Crystal record: SrCaNiF6 (Aea2)

The starting structure is that of BaSrPdF6 (Aea2), with Pd replaced by Ni, Ba replaced by Sr, and Sr replaced by Ca.

Method
VASP relaxed the atoms and the lattice in PBE+U, with PBE PAW potentials (F, Ca_pv, Ni_pv, Sr_sv), a 520 eV cutoff, Gaussian smearing of 0.05 eV, U = 6.2 eV on Ni d and 4×4×4 k-points along the computed cell's own vectors. r2SCAN was run once at that geometry, with no U, from the same starting spins. The spins are collinear and spin–orbit coupling is left out, so no moment has an orbital part. An atom's moment is the part within a sphere round it, so the atoms' moments needn't add up to the cell's. In a test, such moments on V to Ni lay typically 0.2 to 0.4 μB from measured ordered moments. In a test, a search of spin orders like the one below ended with antiparallel spins for three in four known antiferromagnets, and with parallel ones for seven in eight ferromagnets.

Computing times, on virtual CPUs of a shared server
Method | k-points | Work | Runs | Total CPU time
PBE+U (VASP) | 4×4×4 | 1 cell of 18 atoms, relaxed | 3 | 3.3 h
r2SCAN (VASP) | 4×4×4 | 1 cell of 18 atoms, fixed geometry | 1 | 2.3 h
A total includes any relaxation, mostly from another method's geometry, and further runs for band edges, spin states, other properties or references, whose cells and meshes can differ.

A machine-learned potential finds that the relaxed structure, once disturbed, distorts and gains about 16 meV per atom or more. The PBE+U formation energy is against the pure elements, each relaxed by the same method but with no U on Ni. It includes the fitted corrections of Wang et al. (2021) that the Materials Project uses: −0.462 eV for each F and −2.541 eV for each Ni. In a test on known compounds, such values lay typically 0.05 eV per atom from measured enthalpies, and over 0.18 in one case of ten. It doesn't show whether the crystal is stable against other compounds.

Structure
The crystal is orthorhombic, Aea2 (No. 41), with a = 5.577 Å, b = 5.583 Å, c = 16.521 Å. These and the sites are of the conventional cell, and the computed one has 18 atoms.

Element | Site | Position | Spin moment in PBE+U (μB) | Spin moment in r2SCAN (μB)
F | 8b | 0.2489, 0.2592, 0.2561 | 0.00 | 0.00
F | 8b | 0.3210, 0.1785, 0.0782 | 0.03 | 0.04
F | 8b | 0.1893, 0.1878, 0.4171 | 0.03 | 0.04
Ca | 4a | 0, 0, 0.8376 | 0.00 | 0.00
Ni | 4a | 0, 0, 0.4956 | 1.84 | 1.77
Sr | 4a | 0, 0, 0.1641 | 0.00 | 0.00

Results
Net spin moment of the 18-atom cell: PBE+U gives 4.00 μB, r2SCAN gives 4.00 μB
Formation energy: PBE+U gives −3.550 eV/atom
Volume: PBE+U gives 14.29 Å³ per atom

In PBE+U the state given has parallel spins, and a gap at the computed k-points. Its spins started with sizes of 3 μB on Ni. The crystal was first relaxed from a start with parallel spins, and one other pattern of signs was then tried at that geometry. The first state is the one given. The other had antiparallel spins that cancel, and lay within 1 meV per atom of Ni of it, above or below. So small a difference leaves the true order open. The relaxation kept the symmetry of the atoms and their starting spins. Any distortions of under 0.02 Å were then averaged out.